Computed properties of FeRhNi2 (P4/mmm)

The starting structure is a calculated one from the Alexandria database (agm002335936).

r2SCAN: meta-GGA DFT (VASP), gave the structure
PBEsol: plane-wave DFT (VASP), relaxed for itself
PET-OMat-S: machine-learned potential, relaxed for itself
v2-sregTM: meta-GGA DFT (VASP), at the r2SCAN geometry

Computing times, on virtual CPUs of a shared Intel Xeon server
Method | k-points | One run
r2SCAN (VASP) | 10×10×9 | not given
PBEsol (VASP) | 10×10×9 | not given
r2SCAN+SOC (VASP) | 10×10×9 | not given
v2-sregTM (VASP) | 10×10×9 | not given
TPSS (VASP) | 10×10×9 | not given
RPA@PBEsol (VASP) | n/a | not given
PET-OMat-S | n/a | under 1 s on 1 CPU
PBEsol+DMFT (w2dynamics) | 16×16×16 | 15 min on 8 CPUs
One run is the wall time to compute the 4-atom cell from scratch, at fixed geometry with those k-points, plus any analysis of its bands, orbitals and charges, which differs between methods. The RPA's time for a cell covers about twenty starts of its program, on the primitive cell and several k-meshes, which count as one run. DMFT's k-points and times are for primitive cells, which can have fewer atoms, and one run covers its bands and all the iterations of its loop.

r2SCAN tends to overstate a metal's moments. v2-sregTM is a simplified and regularised form of Tao and Mo's meta-GGA. The density of states is a broadened average over interpolated bands, and can be 20% or more from the value at the Fermi level itself. Bulk FeRhNi2 was computed with parallel spins. At its relaxed geometry under PBEsol, the lower of two antiparallel starts ends about 30 meV per magnetic atom higher, and no other order was tried.

The crystal is tetragonal, P4/mmm (No. 123), with a = 3.595 Å, c = 3.681 Å. Its sites are Fe 1a (0, 0, 0); Ni 2e (0, 1/2, 1/2); Rh 1c (1/2, 1/2, 0).

At 0 K, PBEsol finds no imaginary vibration at the zone centre. The RPA's numerical error is about 5 meV per atom in a crystal with a clear gap and 15 in one without (40 in a magnetic metal), or at times three times that, so it doesn't resolve smaller differences. Its formation energies count from magnetic elements whose own energies can be 0.1 to 0.2 eV per atom off. In RPA@PBEsol (VASP), at the r2SCAN geometry and so with some strain energy, this crystal's formation energy from the elements is −0.097 eV/atom.

Property | r2SCAN | PBEsol | PET-OMat-S | v2-sregTM
Formation energy (eV/atom) | −0.131 | −0.044 | −0.063 | n/a
Spin moment per atom (μB) | 1.37 | 1.19 | n/a | 1.30
Volume per atom (Å³) | 11.89 | 11.55 | 12.07 | n/a
Bulk modulus (GPa) | 218 | 228 | 173 | n/a
Density of states at E_F (states/eV per atom) | 0.52 | 0.84 | n/a | 0.62
Shear modulus (GPa) | 101 | 108 | 89 | n/a
Debye temperature from elasticity (K) | 470 | 485 | 443 | n/a
Highest phonon at Γ (cm⁻¹) | n/a | 268 | 254 | n/a

It has no band gap in r2SCAN, and the states at the Fermi level are mainly Ni d and Rh d. r2SCAN in the program GPAW has no result, as it didn't converge within the allowed steps. The hybrid HSE06 in the program VASP has no result, as it failed a test of convergence. Dynamical mean-field theory (PBEsol+DMFT in w2dynamics; U = 6.6 eV and J = 0.82 eV on Fe d; U = 8.5 eV and J = 0.93 eV on Ni d; U = 4.5 eV and J = 0.67 eV on Rh d) describes the paramagnet at 600 K. Such results depend on U and J. The paramagnet is a bad metal, in which d electrons of Fe scatter too strongly to form quasiparticles, so it has no mass enhancement. It has unscreened d moments of up to 2.6 μB.